Relaxed structures: Bi4P3Cl3

Biaxial strain was applied to Bi4P3Cl3 in the (001) plane. Positive strain is tensile. Indices refer to the conventional cell of the ordered crystal (C2/m). The atoms and the rest of the lattice relaxed, so that the only stress is the imposed one.

Bi4P3Cl3 (C2/m), relaxed in PBE+D3(BJ) (Quantum ESPRESSO):
{"group": "C2/m", "cell": {"a": 19.339, "b": 3.564, "c": 7.326, "beta": 97.39}, "sites": [["Bi", "4i", 0.1014, 0, 0.6718], ["Bi", "4i", 0.1068, 0.5, 0.2594], ["Cl", "2a", 0, 0, 0], ["Cl", "4i", 0.1827, 0, 0.0459], ["P", "2d", 0, 0.5, 0.5], ["P", "4i", 0.2162, 0.5, 0.5362]]}

Bi4P3Cl3 (C2/m), -0.75% biaxial strain in the (001) plane, relaxed in PBE+D3(BJ) (Quantum ESPRESSO):
{"group": "C2/m", "cell": {"a": 19.189, "b": 3.538, "c": 7.381, "beta": 97.41}, "sites": [["Bi", "4i", 0.1018, 0, 0.6773], ["Bi", "4i", 0.1065, 0.5, 0.2619], ["Cl", "2a", 0, 0, 0], ["Cl", "4i", 0.1831, 0, 0.0482], ["P", "2d", 0, 0.5, 0.5], ["P", "4i", 0.216, 0.5, 0.5373]]}

Bi4P3Cl3 (C2/m), -1.5% biaxial strain in the (001) plane, relaxed in PBE+D3(BJ) (Quantum ESPRESSO):
{"group": "C2/m", "cell": {"a": 19.045, "b": 3.512, "c": 7.441, "beta": 97.44}, "sites": [["Bi", "4i", 0.102, 0, 0.6834], ["Bi", "4i", 0.1062, 0.5, 0.2647], ["Cl", "2a", 0, 0, 0], ["Cl", "4i", 0.1834, 0, 0.0504], ["P", "2d", 0, 0.5, 0.5], ["P", "4i", 0.2158, 0.5, 0.5384]]}

Bi4P3Cl3 (C2/m), -2.25% biaxial strain in the (001) plane, relaxed in PBE+D3(BJ) (Quantum ESPRESSO):
{"group": "C2/m", "cell": {"a": 18.899, "b": 3.485, "c": 7.508, "beta": 97.5}, "sites": [["Bi", "4i", 0.1022, 0, 0.6898], ["Bi", "4i", 0.106, 0.5, 0.2674], ["Cl", "2a", 0, 0, 0], ["Cl", "4i", 0.1838, 0, 0.0525], ["P", "2d", 0, 0.5, 0.5], ["P", "4i", 0.2156, 0.5, 0.5395]]}

Bi4P3Cl3 (C2/m), -2.25% biaxial strain in the (001) plane, other dimensions held, relaxed in PBE+D3(BJ) (Quantum ESPRESSO):
{"group": "C2/m", "cell": {"a": 18.899, "b": 3.485, "c": 7.324, "beta": 97.26}, "sites": [["Bi", "4i", 0.1021, 0, 0.688], ["Bi", "4i", 0.1063, 0.5, 0.2653], ["Cl", "2a", 0, 0, 0], ["Cl", "4i", 0.1853, 0, 0.0509], ["P", "2d", 0, 0.5, 0.5], ["P", "4i", 0.216, 0.5, 0.5417]]}
